Relaxed structures: Zn3S2Se

One point defect at a time was put into Zn3S2Se: S vacancy (site 1 of 2); Zn vacancy (next to 4 S); Se vacancy. The perfect cell has 24 atoms. Its lattice was held, and the atoms relaxed.

A neutral S vacancy (site 1 of 2) in Zn3S2Se (P3m1), 24-atom cell, relaxed in PBEsol (VASP):
23
Lattice="3.8542 -6.6757 0 -7.7084 0 0 0 0 -9.4503" pbc="T T T"
Zn -5.725 -3.401 -9.381
Zn -3.776 -0.025 -9.381
S -3.798 -4.596 -8.806
S -1.778 -1.097 -8.806
S -5.732 -1.147 -8.728
S 0.003 -4.458 -8.636
Zn -3.806 -4.499 -6.469
Zn -1.866 -1.139 -6.469
Zn -5.813 -1.1 -6.407
Zn -0.074 -4.414 -6.293
Se -3.833 -2.243 -5.582
Se 1.921 -5.565 -5.535
Se -1.979 -5.604 -5.34
Se 0.005 -2.168 -5.34
Zn 1.41 -5.27 -3.226
Zn -3.759 -2.286 -3.114
Zn -2.222 -5.826 -2.811
Zn 0.075 -1.847 -2.811
S -1.862 -3.381 -2.34
S -5.768 -3.271 -2.289
S -3.91 -0.054 -2.289
Zn -7.531 -0.108 -0.515
Zn -1.928 -3.343 -0.023

A neutral Zn vacancy (next to 4 S) in Zn3S2Se (P3m1), 24-atom cell, spin-polarized, relaxed in PBEsol (VASP):
{"group": "P3m1", "cell": {"a": 7.708, "c": 9.45}, "sites": [["S", "1a", 0, 0, 0.2391], ["S", "1c", "2/3", "1/3", 0.924], ["S", "3d", 0.1642, 0.3285, 0.9255], ["S", "3d", 0.5005, 0.0011, 0.2454], ["Se", "1b", "1/3", "2/3", 0.5814], ["Se", "3d", 0.3322, 0.1661, 0.5807], ["Zn", "1b", "1/3", "2/3", 0.3192], ["Zn", "1c", "2/3", "1/3", 0.6812], ["Zn", "3d", 0.0085, 0.5042, 0.9955], ["Zn", "3d", 0.1665, 0.333, 0.6874], ["Zn", "3d", 0.3249, 0.1625, 0.3172]]}

A neutral Se vacancy in Zn3S2Se (P3m1), 24-atom cell, relaxed in PBEsol (VASP):
{"group": "P3m1", "cell": {"a": 7.708, "c": 9.45}, "sites": [["S", "1b", "1/3", "2/3", 0.9212], ["S", "1c", "2/3", "1/3", 0.2407], ["S", "3d", 0.1687, 0.3374, 0.2517], ["S", "3d", 0.3276, 0.1638, 0.92], ["Se", "3d", 0.5053, 0.0105, 0.5911], ["Zn", "1a", 0, 0, 0.2877], ["Zn", "1b", "1/3", "2/3", 0.6683], ["Zn", "1c", "2/3", "1/3", 0.9888], ["Zn", "3d", 0.1676, 0.3352, 0.0016], ["Zn", "3d", 0.2655, 0.1327, 0.6716], ["Zn", "3d", 0.5039, 0.0078, 0.3347]]}
